Relaxed structures from a DFT study of Hf on As's site in As2Se3 (P21/c)

They can include metastable forms and reference structures, such as a clean host or a free molecule. Learned potentials proposed many of the starting structures, and made any amorphous part.

A periodic cell (As47HfSe72, charge -1), relaxed in r2SCAN+rVV10:
120
Lattice="0.1042 9.9959 12.0943 -0.1042 9.9959 -12.0943 -12.9675 9.9959 -0.0064" pbc="T T T"
Se -2.501 12.067 -10.641
Se -6.49 15.894 -10.263
As -11.414 18.029 -9.258
As -3.949 13.065 -8.942
Se -4.582 10.909 -7.997
Se -0.162 10.91 -7.926
Se -12.806 17.008 -7.522
Se -8.451 16.993 -7.518
Se -6.598 13.822 -7.198
Se -2.395 13.757 -7.232
As -5.966 11.724 -6.219
As -1.78 11.656 -6.231
As -10.382 21.79 -6.163
As -2.749 8.207 -5.946
As -7.045 18.245 -5.938
As -11.414 18.253 -5.93
Se -2.116 6.167 -4.868
Se -10.731 16.212 -4.875
Se -2.214 16.255 -4.879
Se -6.373 16.231 -4.838
Se -8.922 13.053 -4.571
Se -0.533 12.785 -4.547
Se -4.469 12.995 -4.522
Se -9 23.006 -4.546
Se -4.267 9.083 -4.239
Se -12.92 19.075 -4.196
Se -8.56 19.111 -4.22
Se -4.252 19.186 -4.247
As -0.52 6.946 -3.217
As -4.874 6.973 -3.213
As -0.654 16.908 -3.17
As -9.15 17.003 -3.215
As -4.776 17.075 -3.201
As -6.049 12.035 -2.874
As -10.32 12.036 -2.847
As -10.41 21.999 -2.822
As -6.044 22.003 -2.828
Hf -2.25 12.471 -2.556
Se -2.285 4.134 -1.852
Se -1.917 14.842 -1.883
Se -10.88 14.147 -1.831
Se -6.516 14.117 -1.79
Se -10.986 24.096 -1.805
Se -1.939 7.949 -1.495
Se -6.3 7.96 -1.49
Se -10.564 18.002 -1.489
Se -6.225 18.033 -1.469
Se -1.908 18.204 -1.483
Se -4.31 11.093 -1.41
Se -0.077 1.254 -1.171
Se -8.692 11.225 -1.225
Se -0.341 11.276 -1.25
Se -8.801 21.207 -1.182
Se -4.443 21.225 -1.186
As -3.802 3.287 -0.14
As -3.496 13.061 -0.143
As -12.412 13.303 -0.119
As -8.084 13.252 -0.106
As -12.542 23.216 -0.115
As -8.179 23.261 -0.117
As -4.883 6.754 0.105
As -0.528 6.76 0.114
As -9.171 16.77 0.113
As -4.79 16.799 0.11
As -0.584 16.866 0.092
As -9.227 26.761 0.097
Se -4.252 8.817 1.142
Se -12.834 18.818 1.13
Se -8.562 8.803 1.179
Se -8.528 18.807 1.188
Se -4.229 18.851 1.22
Se -12.895 28.88 1.221
Se -6.757 11.982 1.504
Se -11.022 12.072 1.47
Se -11.024 22.04 1.476
Se -6.752 22.027 1.469
Se -2.34 11.855 1.586
Se -2.055 5.935 1.833
Se -10.682 15.91 1.835
Se -6.32 15.898 1.809
Se -2.081 15.958 1.808
Se -10.753 25.914 1.807
As -6.967 8.015 2.831
As -2.652 8.061 2.809
As -11.302 18.023 2.833
As -6.948 17.989 2.834
As -2.638 18.047 2.859
As -3.785 12.933 3.209
As -12.449 13.047 3.214
As -8.14 13.02 3.211
As -12.439 23.028 3.196
As -8.108 23.032 3.23
Se -8.757 10.917 4.225
Se -4.433 10.864 4.287
Se 0.002 10.926 4.26
Se -8.647 20.921 4.271
Se -4.025 7.056 4.548
Se -12.743 17.033 4.536
Se -8.37 16.987 4.556
Se -4.048 16.989 4.562
Se -10.841 23.835 4.84
Se -10.872 13.845 4.859
Se -6.553 13.803 4.861
Se -2.231 13.787 4.866
As -10.226 21.798 5.94
As -5.949 11.768 5.963
As -1.525 11.767 5.964
As -2.599 8.336 6.131
As -6.993 18.224 6.155
As -11.385 18.324 6.156
Se -10.75 16.242 7.22
Se -6.34 16.18 7.22
Se -4.539 13.013 7.539
Se -0.159 13.066 7.539
Se 0.054 9.21 7.754
Se -8.497 19.09 7.871
As -9.151 16.976 8.857
As -1.548 12.018 9.252
Se -6.553 14.119 10.259
Se -10.511 18.013 10.605

A periodic cell (As23HfSe36, charge -1), relaxed in r2SCAN+rVV10:
60
Lattice="0 9.9959 0 0.1042 0 12.0943 12.9675 0 0.0064" pbc="T T T"
As 8.021 6.731 0.177
As 12.453 6.684 0.231
As 3.815 6.767 0.195
Se 0.174 8.784 1.166
Se 8.758 8.793 1.188
Se 1.792 2.008 1.31
Se 4.406 8.827 1.254
Se 6.258 2.092 1.434
Se 10.507 2.07 1.446
Se 2.308 5.914 1.916
Se 6.524 5.889 1.995
Se 10.924 5.93 1.968
As 1.693 8.038 2.893
As 5.996 8.036 2.922
As 10.351 8.11 2.87
As 0.501 2.995 3.101
As 9.072 3.144 3.132
As 4.901 3.089 3.23
Se 12.872 0.881 4.075
Se 8.512 0.981 4.129
Se 4.448 0.919 4.299
Se 0.308 6.968 4.612
Se 4.625 7.105 4.702
Se 8.984 7.255 4.702
Se 2.135 3.748 4.76
Se 10.656 3.862 4.793
Se 6.47 3.887 4.889
As 11.236 1.714 5.718
As 2.734 1.706 5.852
As 7.113 1.763 5.915
As 1.7 8.168 6.229
As 10.61 8.371 6.219
As 6.027 8.364 6.27
Se 2.42 6.123 7.248
Se 10.897 6.225 7.274
Se 6.771 6.288 7.355
Se 12.583 2.709 7.45
Se 4.045 2.932 7.526
Se 8.57 3.127 7.557
Se 9.335 9.625 7.879
Se 0.22 8.953 8.007
Se 4.488 9.088 7.989
Hf 10.735 1.658 8.945
As 12.521 6.812 8.96
As 3.953 6.921 8.952
As 8.266 6.888 9.058
As 2.687 1.863 9.249
As 6.997 2.189 9.218
Se 1.909 3.943 10.155
Se 10.745 4.038 10.16
Se 6.505 4.268 10.3
Se 11.124 7.798 10.688
Se 2.498 7.926 10.653
Se 6.804 7.969 10.687
Se 12.524 0.969 10.755
Se 8.641 1.262 10.813
Se 4.352 1.214 10.887
As 0.303 3.036 11.753
As 9.272 3.351 11.927
As 4.924 3.282 11.964

A periodic cell (As47HfSe72, charge -1), relaxed in r2SCAN+rVV10:
120
Lattice="0.1042 9.9959 12.0943 -0.1042 9.9959 -12.0943 -12.9675 9.9959 -0.0064" pbc="T T T"
Se -2.523 12.096 -10.684
Se -6.512 15.875 -10.171
As -11.344 17.982 -9.261
As -3.945 13.141 -8.991
Se -0.124 10.907 -8.013
Se -4.509 10.984 -8.007
Se -12.752 16.973 -7.519
Se -8.465 17.027 -7.487
Se -2.334 13.871 -7.351
Se -6.637 13.799 -7.219
As -1.782 11.746 -6.374
As -5.903 11.733 -6.203
As -10.394 21.764 -6.21
As -2.425 8.449 -5.896
As -11.338 18.192 -5.929
As -7.065 18.268 -5.911
Se -2.144 6.306 -4.865
Se -10.666 16.141 -4.885
Se -6.378 16.218 -4.871
Se -2.078 16.193 -4.871
Se -0.541 12.821 -4.612
Se -8.944 12.948 -4.636
Se -4.509 13.104 -4.553
Se -9.034 22.953 -4.552
Se -3.652 9.654 -4.161
Se -8.564 19.08 -4.167
Se -4.214 19.12 -4.207
Se -12.794 19.015 -4.147
As -0.501 6.883 -3.194
As -9.118 16.94 -3.201
As -4.796 17.003 -3.205
As -0.502 16.97 -3.196
As -4.823 6.801 -3.103
Hf -2.337 11.73 -3.092
As -10.297 11.928 -2.883
As -6.064 12.054 -2.901
As -10.454 21.905 -2.862
As -6.083 22.017 -2.834
Se -2.266 4.073 -1.927
Se -10.881 14.055 -1.911
Se -6.614 14.146 -1.854
Se -2.465 14.107 -1.886
Se -11.189 23.981 -1.906
Se -1.932 7.838 -1.468
Se -6.258 7.919 -1.47
Se -10.553 17.917 -1.471
Se -6.206 17.994 -1.467
Se -1.889 18.013 -1.473
Se -0.53 11.029 -1.322
Se -4.425 11.227 -1.271
Se -0.081 1.185 -1.19
Se -8.643 11.19 -1.248
Se -8.863 21.171 -1.196
Se -4.481 21.225 -1.203
As -12.765 23.069 -0.274
As -3.808 3.305 -0.203
As -12.393 13.245 -0.173
As -8.131 13.25 -0.137
As -3.862 13.335 -0.104
As -8.206 23.228 -0.142
As -4.917 6.711 0.12
As -9.124 16.736 0.133
As -0.531 16.736 0.133
As -4.791 16.786 0.142
As -9.146 26.737 0.119
As -0.484 6.715 0.153
Se -8.557 8.796 1.199
Se -4.217 8.771 1.167
Se -12.791 18.792 1.152
Se -8.512 18.807 1.171
Se -4.151 18.86 1.17
Se -12.809 28.776 1.163
Se -10.976 12.025 1.404
Se -11.214 22.005 1.358
Se -6.753 22.038 1.43
Se -6.744 12.029 1.478
Se -2.472 12.051 1.473
Se -10.681 25.866 1.827
Se -1.994 5.914 1.884
Se -10.616 15.899 1.872
Se -6.287 15.948 1.876
Se -2.046 15.957 1.895
As -2.618 8.051 2.821
As -11.241 18.023 2.843
As -6.902 18.077 2.837
As -2.564 18.124 2.85
As -6.964 8.018 2.854
As -12.402 13.033 3.135
As -12.53 23.002 3.145
As -8.136 13.057 3.206
As -3.848 13.053 3.232
As -8.121 23.02 3.199
Se -8.764 10.927 4.165
Se -4.441 10.92 4.193
Se -0.148 10.895 4.164
Se -8.675 20.886 4.184
Se -4.024 7.065 4.57
Se -12.658 17.017 4.568
Se -8.267 17.093 4.594
Se -3.926 17.274 4.69
Se -10.87 13.831 4.827
Se -10.895 23.749 4.791
Se -6.59 13.819 4.895
Se -2.26 13.81 4.895
As -5.944 11.748 5.931
As -1.613 11.74 5.92
As -10.24 21.701 5.861
As -2.606 8.258 6.167
As -11.243 18.219 6.171
As -6.854 18.263 6.225
Se -10.6 16.169 7.226
Se -6.272 16.184 7.337
Se -0.17 12.937 7.498
Se -4.545 12.963 7.519
Se -12.75 19.078 7.894
Se -8.434 19.071 7.9
As -9.007 16.939 8.892
As -1.566 11.927 9.24
Se -6.553 14.138 10.273
Se -10.435 17.961 10.613

A periodic cell (As23HfSe36, charge -1), relaxed in r2SCAN+rVV10:
60
Lattice="0 9.9959 0 0.1042 0 12.0943 12.9675 0 0.0064" pbc="T T T"
As 12.602 6.592 0.238
As 3.748 6.676 0.187
As 8.175 6.821 0.176
Se 0.165 8.754 1.123
Se 1.793 1.927 1.206
Se 4.381 8.791 1.18
Se 8.911 8.861 1.186
Se 6.193 2.104 1.479
Se 10.478 2.082 1.496
Se 2.227 5.849 1.827
Se 10.985 5.884 1.943
Se 6.652 5.995 1.891
As 6.014 8.121 2.827
As 10.507 8.085 2.842
As 1.665 8.176 2.913
As 0.462 2.557 3.146
As 4.784 3.063 3.274
As 9.123 3.12 3.283
Se 0.355 0.397 4.105
Se 4.339 0.894 4.228
Se 8.468 0.977 4.208
Se 0.323 6.958 4.588
Se 4.705 7.094 4.621
Se 9.072 7.183 4.616
Se 2.038 3.659 4.723
Se 10.656 3.683 5.017
Se 6.34 3.89 4.964
As 2.631 1.65 5.845
As 7.021 1.798 5.943
As 11.221 1.573 6.15
As 1.727 8.136 6.207
As 10.664 8.228 6.162
As 6.052 8.373 6.216
Se 2.471 6.073 7.199
Se 10.963 6.15 7.29
Se 6.984 6.435 7.281
Se 4.007 2.899 7.52
Se 12.65 2.752 7.635
Se 8.408 3.116 7.632
Se 4.496 9.072 7.946
Se 9.194 9.455 7.869
Se 0.26 8.941 7.977
Hf 10.615 1.808 8.919
As 3.965 6.91 8.911
As 12.606 6.807 8.96
As 8.461 7.28 9
As 2.654 1.821 9.222
As 6.856 2.122 9.284
Se 1.901 3.909 10.142
Se 10.595 4.121 10.204
Se 6.34 4.208 10.322
Se 2.496 7.885 10.6
Se 11.258 7.805 10.69
Se 6.891 8.089 10.672
Se 12.377 0.999 10.782
Se 4.332 1.189 10.88
Se 8.577 1.304 10.871
As 0.311 3.014 11.76
As 4.805 3.256 12.005
As 9.201 3.37 12.015

A periodic cell (As23HfSe36, charge -2, atomic moments summing to 0.6 μB), relaxed in r2SCAN+rVV10:
60
Lattice="0 9.9959 0 0.1042 0 12.0943 12.9675 0 0.0064" pbc="T T T"
As 3.772 6.737 0.155
As 12.33 6.723 0.166
As 8.027 6.774 0.156
Se 0.104 8.773 1.16
Se 4.368 8.789 1.233
Se 8.68 8.841 1.194
Se 1.846 1.892 1.339
Se 6.327 2.006 1.451
Se 10.609 2.08 1.46
Se 2.242 5.851 1.834
Se 10.818 5.974 1.947
Se 6.522 5.875 1.952
As 1.652 7.986 2.842
As 5.958 8.006 2.901
As 10.278 8.148 2.877
As 0.578 2.904 3.141
As 4.972 3.017 3.226
As 9.194 3.146 3.158
Se 0.049 0.79 4.208
Se 8.689 0.986 4.207
Se 4.486 0.885 4.318
Se 0.275 6.95 4.569
Se 2.223 3.737 4.74
Se 4.585 7.046 4.663
Se 8.931 7.344 4.737
Se 10.729 3.986 4.762
Se 6.528 3.857 4.867
As 2.812 1.718 5.88
As 7.224 1.776 5.924
As 11.433 1.878 5.859
As 1.698 8.161 6.159
As 5.965 8.316 6.245
As 10.588 8.483 6.21
Se 2.335 6.107 7.233
Se 10.945 6.301 7.208
Se 6.605 6.21 7.346
Se 4.162 2.944 7.526
Se 12.767 2.949 7.503
Se 8.632 3.159 7.561
Se 0.235 9.023 7.922
Se 4.415 9.041 7.937
Se 9.427 9.65 8.014
Hf 10.892 1.74 8.838
As 3.876 6.871 8.933
As 12.491 6.9 8.936
As 8.162 6.751 8.998
As 2.757 1.909 9.232
As 7.117 2.162 9.222
Se 2.087 3.978 10.243
Se 10.837 4.075 10.173
Se 6.514 4.209 10.336
Se 2.454 7.915 10.634
Se 6.79 7.932 10.631
Se 11.061 7.922 10.635
Se 12.67 1.006 10.686
Se 8.835 1.296 10.758
Se 4.38 1.139 10.864
As 0.432 3.001 11.793
As 9.387 3.374 11.933
As 4.957 3.173 11.997

A periodic cell (As23HfSe36, charge -2, atomic moments summing to 0.6 μB), relaxed in r2SCAN+rVV10:
60
Lattice="0 9.9959 0 0.1042 0 12.0943 12.9675 0 0.0064" pbc="T T T"
As 3.758 6.664 0.175
As 8.048 6.695 0.166
As 12.404 6.693 0.181
Se 0.134 8.787 1.129
Se 4.413 8.731 1.207
Se 8.718 8.787 1.169
Se 1.802 1.889 1.287
Se 6.341 1.935 1.442
Se 10.621 2.062 1.464
Se 2.227 5.871 1.876
Se 6.562 5.83 1.968
Se 10.91 5.949 1.969
As 5.977 7.969 2.894
As 1.654 8.051 2.851
As 10.318 8.135 2.861
As 0.519 2.796 3.143
As 4.954 2.91 3.221
As 9.182 3.106 3.182
Se 0.115 0.694 4.175
Se 8.724 0.944 4.223
Se 4.417 0.784 4.328
Se 0.284 6.987 4.581
Se 4.585 7 4.647
Se 2.229 3.697 4.678
Se 8.982 7.326 4.73
Se 10.664 3.962 4.846
Se 6.504 3.764 4.872
As 2.759 1.702 5.876
As 11.409 1.905 5.949
As 7.256 1.716 5.954
As 1.736 8.147 6.174
As 5.979 8.236 6.237
As 10.617 8.492 6.229
Se 2.381 6.078 7.215
Se 10.974 6.32 7.218
Se 6.592 6.147 7.33
Se 4.141 2.925 7.516
Se 12.787 2.992 7.536
Se 8.597 3.171 7.558
Se 4.45 9.018 7.95
Se 0.29 9.015 7.96
Se 9.427 9.633 8.016
Hf 10.831 1.82 8.798
As 3.909 6.858 8.931
As 12.544 6.893 8.945
As 8.171 6.699 8.979
As 2.764 1.884 9.239
As 7.077 2.2 9.249
Se 2.053 3.954 10.226
Se 10.808 4.102 10.199
Se 6.533 4.252 10.361
Se 2.471 7.875 10.645
Se 6.823 7.873 10.635
Se 12.586 1.004 10.667
Se 11.093 7.859 10.65
Se 8.78 1.3 10.778
Se 4.389 1.121 10.857
As 0.381 2.997 11.762
As 4.974 3.148 12.021
As 9.368 3.364 11.961

A periodic cell (As23HfSe36, atomic moments summing to 0.6 μB), relaxed in r2SCAN+rVV10:
60
Lattice="0 9.9959 0 0.1042 0 12.0943 12.9675 0 0.0064" pbc="T T T"
As 3.843 6.745 0.19
As 12.501 6.673 0.227
As 8.122 6.754 0.211
Se 0.206 8.773 1.16
Se 4.447 8.821 1.217
Se 8.824 8.83 1.184
Se 1.79 2.049 1.323
Se 6.194 2.092 1.455
Se 10.487 2.083 1.453
Se 2.343 5.914 1.921
Se 10.953 5.944 1.963
Se 6.617 5.952 1.966
As 1.738 8.043 2.886
As 6.046 8.095 2.893
As 10.408 8.119 2.872
As 0.476 3.053 3.096
As 9.062 3.133 3.143
As 4.818 3.085 3.239
Se 12.864 0.918 4.048
Se 8.466 0.974 4.084
Se 4.289 0.932 4.199
Se 0.333 6.99 4.594
Se 4.687 7.102 4.659
Se 9.026 7.234 4.682
Se 2.074 3.79 4.786
Se 10.639 3.83 4.828
Se 6.389 3.86 4.929
As 11.229 1.678 5.699
As 2.666 1.73 5.841
As 7.095 1.764 5.891
As 1.729 8.173 6.224
As 10.634 8.334 6.209
As 6.068 8.33 6.261
Se 2.444 6.117 7.227
Se 10.962 6.207 7.266
Se 6.848 6.299 7.307
Se 12.538 2.651 7.47
Se 4.041 2.896 7.507
Se 8.522 3.058 7.574
Se 9.336 9.523 7.933
Se 0.25 8.954 8.002
Se 4.525 9.061 7.981
As 3.967 6.907 8.934
Hf 10.726 1.636 9.02
As 12.586 6.809 8.954
As 8.323 6.943 9.056
As 2.661 1.848 9.223
As 6.954 2.062 9.207
Se 1.917 3.929 10.148
Se 10.658 4.024 10.141
Se 6.423 4.145 10.257
Se 2.528 7.897 10.643
Se 11.195 7.815 10.68
Se 6.83 7.94 10.692
Se 12.537 0.999 10.783
Se 8.615 1.211 10.838
Se 4.305 1.185 10.888
As 0.32 3.069 11.774
As 4.861 3.262 11.945
As 9.224 3.318 11.928

A periodic cell (As47HfSe72, atomic moments summing to 0.5 μB), relaxed in r2SCAN+rVV10:
120
Lattice="0.1042 9.9959 12.0943 -0.1042 9.9959 -12.0943 -12.9675 9.9959 -0.0064" pbc="T T T"
Se -2.57 12.074 -10.693
Se -6.466 15.894 -10.197
As -11.338 17.982 -9.271
As -4.001 13.103 -8.999
Se -0.192 10.898 -8.039
Se -4.584 10.951 -8.043
Se -12.747 16.969 -7.533
Se -8.441 17.012 -7.512
Se -2.399 13.823 -7.332
Se -6.681 13.794 -7.227
As -1.846 11.685 -6.407
As -5.969 11.721 -6.232
As -10.424 21.723 -6.228
As -2.434 8.39 -5.91
As -11.332 18.179 -5.936
As -7.046 18.245 -5.918
Se -2.108 6.256 -4.877
Se -10.667 16.124 -4.898
Se -6.375 16.193 -4.877
Se -2.085 16.152 -4.881
Se -0.589 12.727 -4.633
Se -8.986 12.93 -4.64
Se -4.554 13.037 -4.577
Se -9.063 22.91 -4.57
Se -3.711 9.547 -4.155
Se -8.553 19.053 -4.179
Se -4.205 19.088 -4.202
Se -12.789 18.993 -4.15
As -0.471 6.86 -3.199
As -9.117 16.918 -3.209
As -0.514 16.934 -3.205
As -4.796 16.972 -3.206
As -4.799 6.86 -3.096
Hf -2.352 11.675 -3.06
As -10.356 11.92 -2.891
As -6.124 12.03 -2.921
As -10.471 21.867 -2.873
As -6.11 21.953 -2.869
Se -2.305 4.061 -1.928
Se -10.938 14.043 -1.92
Se -6.656 14.118 -1.878
Se -2.507 14.053 -1.923
Se -11.214 23.948 -1.929
Se -1.896 7.828 -1.468
Se -6.25 7.91 -1.455
Se -10.544 17.904 -1.476
Se -6.211 17.963 -1.47
Se -1.897 17.964 -1.475
Se -0.539 11.004 -1.31
Se -8.709 11.173 -1.252
Se -4.485 11.181 -1.282
Se -0.142 1.175 -1.204
Se -8.876 21.151 -1.198
Se -4.513 21.196 -1.216
As -12.773 23.059 -0.279
As -3.854 3.276 -0.216
As -12.45 13.231 -0.184
As -8.176 13.233 -0.152
As -8.239 23.222 -0.169
As -3.898 13.274 -0.131
As -4.857 6.719 0.15
As -9.128 16.719 0.139
As -0.523 16.706 0.128
As -4.802 16.75 0.14
As -9.147 26.704 0.12
As -0.469 6.693 0.163
Se -12.792 28.757 1.136
Se -8.544 8.78 1.169
Se -4.191 8.79 1.166
Se -12.794 18.776 1.152
Se -8.506 18.79 1.171
Se -4.155 18.824 1.154
Se -11.031 12.019 1.4
Se -11.232 21.999 1.352
Se -6.79 22.035 1.42
Se -6.789 12.011 1.461
Se -2.501 12.015 1.455
Se -10.664 25.856 1.837
Se -2 5.899 1.883
Se -10.622 15.884 1.878
Se -6.296 15.928 1.886
Se -2.027 15.932 1.892
As -6.954 8.031 2.839
As -2.603 8.035 2.83
As -11.244 18.01 2.844
As -6.896 18.061 2.834
As -2.556 18.099 2.831
As -12.449 13.031 3.129
As -12.562 22.99 3.139
As -8.176 13.039 3.195
As -3.888 13.033 3.206
As -8.165 23.012 3.189
Se -0.174 10.876 4.15
Se -8.779 10.905 4.156
Se -4.479 10.901 4.169
Se -8.723 20.881 4.163
Se -4.016 7.04 4.566
Se -12.662 17 4.566
Se -8.263 17.085 4.608
Se -3.921 17.235 4.664
Se -10.911 13.796 4.828
Se -10.937 23.739 4.79
Se -6.62 13.798 4.882
Se -2.304 13.79 4.872
As -5.976 11.729 5.909
As -1.65 11.72 5.895
As -10.282 21.691 5.853
As -2.597 8.23 6.171
As -11.261 18.211 6.172
As -6.884 18.309 6.218
Se -10.603 16.154 7.212
Se -6.193 16.243 7.258
Se -4.578 12.946 7.504
Se -0.217 12.92 7.481
Se -12.761 19.049 7.904
Se -8.449 19.071 7.921
As -9.023 16.929 8.878
As -1.623 11.919 9.217
Se -6.623 14.074 10.21
Se -10.444 17.917 10.606

A periodic cell (As23HfSe36, charge +1), relaxed in HSE06:
60
Lattice="0 9.9959 0 0.1042 0 12.0943 12.9675 0 0.0064" pbc="T T T"
As 12.525 6.722 0.197
As 3.83 6.755 0.171
As 8.192 6.796 0.174
Se 0.201 8.787 1.176
Se 4.46 8.809 1.195
Se 8.862 8.828 1.204
Se 1.836 2.075 1.411
Se 6.208 2.09 1.478
Se 10.508 2.082 1.483
Se 2.313 5.935 1.873
Se 10.975 5.946 1.892
Se 6.652 5.981 1.856
As 6.051 8.075 2.847
As 1.731 8.035 2.874
As 10.446 8.073 2.856
As 0.502 3.05 3.171
As 9.065 3.106 3.159
As 4.869 3.095 3.259
Se 12.879 0.913 4.087
Se 8.451 0.959 4.062
Se 4.335 0.964 4.225
Se 0.344 6.996 4.582
Se 4.723 7.062 4.614
Se 9.057 7.121 4.609
Se 2.105 3.785 4.821
Se 10.627 3.742 4.865
Se 6.449 3.848 4.934
As 11.216 1.596 5.699
As 2.721 1.744 5.867
As 7.083 1.741 5.868
As 1.726 8.174 6.205
As 10.574 8.199 6.171
As 6.057 8.316 6.208
Se 2.412 6.137 7.231
Se 11.028 6.143 7.267
Se 6.932 6.361 7.26
Se 12.502 2.547 7.487
Se 4.069 2.899 7.54
Se 8.54 2.931 7.572
Se 4.514 9.042 7.916
Se 9.102 9.267 7.866
Se 0.232 8.957 7.956
As 12.628 6.849 8.936
As 3.955 6.927 8.9
As 8.439 7.168 8.955
As 6.985 1.988 9.215
Hf 10.796 1.785 9.258
As 2.713 1.86 9.254
Se 1.991 3.928 10.204
Se 6.486 4.071 10.239
Se 10.677 4.09 10.254
Se 2.557 7.912 10.619
Se 11.252 7.891 10.643
Se 6.934 8.023 10.646
Se 12.645 1.067 10.871
Se 4.347 1.189 10.904
Se 8.646 1.16 10.861
As 0.443 3.111 11.872
As 4.924 3.256 11.938
As 9.221 3.246 11.977

A periodic cell (As23HfSe36, net moment 1 μB), relaxed in HSE06:
60
Lattice="0 9.9959 0 0.1042 0 12.0943 12.9675 0 0.0064" pbc="T T T"
As 3.827 6.738 0.202
As 8.11 6.737 0.235
As 12.466 6.702 0.227
Se 0.182 8.773 1.172
Se 4.43 8.795 1.233
Se 8.784 8.807 1.207
Se 1.8 2.053 1.328
Se 10.544 2.084 1.442
Se 6.246 2.072 1.452
Se 2.305 5.932 1.908
Se 6.592 5.96 1.967
Se 10.935 5.975 1.961
As 1.705 8.037 2.881
As 6.021 8.083 2.902
As 10.381 8.124 2.877
As 0.527 3.061 3.109
As 9.127 3.125 3.125
As 4.909 3.061 3.241
Se 12.912 0.945 4.063
Se 8.551 0.993 4.09
Se 4.366 0.945 4.23
Se 0.326 7.008 4.601
Se 4.684 7.104 4.674
Se 9.039 7.273 4.704
Se 2.157 3.78 4.75
Se 10.685 3.819 4.813
Se 6.478 3.834 4.907
As 11.286 1.693 5.69
As 2.728 1.744 5.833
As 7.178 1.768 5.896
As 1.709 8.167 6.231
As 10.64 8.37 6.217
As 6.048 8.312 6.278
Se 2.394 6.125 7.244
Se 10.95 6.25 7.264
Se 6.817 6.287 7.306
Se 12.59 2.688 7.439
Se 4.076 2.887 7.51
Se 8.578 3.043 7.563
Se 9.361 9.535 7.928
Se 0.232 8.948 8.004
Se 4.491 9.032 7.975
As 3.934 6.901 8.927
Hf 10.826 1.591 8.996
As 12.55 6.83 8.958
As 8.291 6.9 9.061
As 2.726 1.839 9.222
As 7.051 2.03 9.198
Se 10.715 3.979 10.127
Se 1.968 3.894 10.165
Se 6.503 4.086 10.269
Se 11.176 7.84 10.681
Se 2.535 7.874 10.653
Se 6.828 7.883 10.709
Se 12.634 0.976 10.784
Se 8.688 1.193 10.823
Se 4.366 1.17 10.867
As 0.363 3.046 11.77
As 4.934 3.222 11.936
As 9.287 3.281 11.91

A periodic cell (As23HfSe36, charge -1), relaxed in HSE06:
60
Lattice="0 9.9959 0 0.1042 0 12.0943 12.9675 0 0.0064" pbc="T T T"
As 3.794 6.733 0.198
As 7.999 6.691 0.196
As 12.39 6.713 0.21
Se 0.126 8.769 1.177
Se 8.678 8.765 1.192
Se 1.824 1.993 1.313
Se 4.383 8.775 1.256
Se 6.324 2.047 1.438
Se 10.585 2.078 1.438
Se 2.251 5.914 1.888
Se 6.497 5.881 1.992
Se 10.885 5.971 1.96
As 1.658 8.016 2.872
As 5.952 8.006 2.927
As 10.283 8.119 2.861
As 0.583 3.018 3.1
As 9.17 3.119 3.124
As 4.994 3.025 3.232
Se 12.947 0.926 4.088
Se 8.621 0.988 4.125
Se 4.496 0.91 4.301
Se 0.293 6.987 4.603
Se 2.23 3.74 4.724
Se 4.593 7.069 4.694
Se 8.986 7.306 4.734
Se 10.735 3.858 4.783
Se 6.555 3.837 4.876
As 11.324 1.742 5.704
As 2.806 1.719 5.838
As 7.241 1.774 5.919
As 1.687 8.147 6.225
As 10.621 8.421 6.21
As 5.986 8.274 6.28
Se 2.348 6.111 7.26
Se 10.901 6.29 7.258
Se 12.652 2.764 7.42
Se 6.668 6.22 7.366
Se 4.11 2.902 7.518
Se 8.641 3.112 7.549
Se 9.397 9.647 7.893
Se 0.206 8.958 7.991
Se 4.438 9.02 7.971
Hf 10.866 1.634 8.933
As 3.901 6.886 8.94
As 8.205 6.818 9.033
As 12.487 6.851 8.961
As 2.771 1.848 9.237
As 7.109 2.161 9.211
Se 10.81 4.006 10.147
Se 2.006 3.898 10.187
Se 6.589 4.209 10.324
Se 12.659 0.963 10.744
Se 11.086 7.844 10.675
Se 2.498 7.88 10.662
Se 6.781 7.872 10.694
Se 8.747 1.256 10.794
Se 4.421 1.171 10.856
As 0.384 3.014 11.763
As 9.357 3.324 11.912
As 5.005 3.213 11.954

A periodic cell (As23HfSe36, charge -2, net moment 1 μB), relaxed in HSE06:
60
Lattice="0 9.9959 0 0.1042 0 12.0943 12.9675 0 0.0064" pbc="T T T"
As 3.72 6.768 0.134
As 8.138 6.774 0.1
As 12.362 6.933 0.12
Se 4.417 8.773 1.214
Se 8.642 8.821 1.206
Se 0.043 8.956 1.23
Se 6.295 2.087 1.444
Se 1.994 2.059 1.458
Se 10.661 1.902 1.584
Se 6.582 5.866 1.758
Se 2.139 5.979 1.793
Se 10.838 6.032 1.792
As 5.974 7.918 2.847
As 1.564 8.059 2.851
As 10.243 8.088 2.854
As 4.934 3.27 3.051
As 9.129 2.886 3.166
As 0.682 3.002 3.223
Se 8.392 0.78 4.139
Se 0.102 0.925 4.266
Se 0.199 7.017 4.543
Se 4.669 0.751 4.561
Se 4.599 6.894 4.561
Se 8.921 7.003 4.572
Se 2.364 3.726 4.814
Se 10.674 3.659 4.832
Se 6.449 3.8 4.798
As 6.693 1.567 5.674
As 11.415 1.663 5.913
As 2.871 1.72 5.971
As 5.959 8.115 6.168
As 1.575 8.242 6.165
As 10.316 8.247 6.163
Se 2.18 6.166 7.242
Se 10.914 6.204 7.228
Se 6.652 6.095 7.266
Se 12.616 2.946 7.513
Se 4.175 2.941 7.595
Se 0.073 9.206 7.701
Se 8.896 3.044 7.767
Se 4.432 8.968 7.84
Se 8.727 9.05 7.814
As 3.787 6.884 8.859
As 8.22 6.948 8.879
As 12.456 6.925 8.925
As 7.285 2.004 9.175
As 2.764 1.938 9.302
Hf 10.873 2.583 9.533
Se 2.204 4.032 10.289
Se 6.655 4.035 10.27
Se 11.467 4.889 10.317
Se 6.801 7.913 10.594
Se 2.47 7.956 10.594
Se 11.153 8.173 10.583
Se 8.908 1.036 10.728
Se 12.773 1.25 10.833
Se 4.416 1.176 10.882
As 9.568 3.035 11.947
As 0.572 3.203 11.915
As 5.05 3.228 11.908
